Relaxed structures: SnTeO4

Hydrostatic pressure was applied to SnTeO4. The atoms and the lattice relaxed at each pressure.

SnTeO4 (Cmmm), at 5 GPa, relaxed in PBEsol (VASP):
{"group": "Cmmm", "cell": {"a": 6.878, "b": 6.892, "c": 3.285}, "sites": [["O", "4h", 0.2028, 0, 0.5], ["O", "4i", 0, 0.3121, 0], ["Sn", "2c", 0, 0.5, 0.5], ["Te", "2a", 0, 0, 0]]}

SnTeO4 (Cmmm), at 10 GPa, relaxed in PBEsol (VASP):
{"group": "Cmmm", "cell": {"a": 6.808, "b": 6.822, "c": 3.271}, "sites": [["O", "4h", 0.2029, 0, 0.5], ["O", "4i", 0, 0.3119, 0], ["Sn", "2c", 0, 0.5, 0.5], ["Te", "2a", 0, 0, 0]]}

SnTeO4 (Cmmm), at 15 GPa, relaxed in PBEsol (VASP):
{"group": "Cmmm", "cell": {"a": 6.745, "b": 6.76, "c": 3.259}, "sites": [["O", "4h", 0.2029, 0, 0.5], ["O", "4i", 0, 0.3118, 0], ["Sn", "2c", 0, 0.5, 0.5], ["Te", "2a", 0, 0, 0]]}
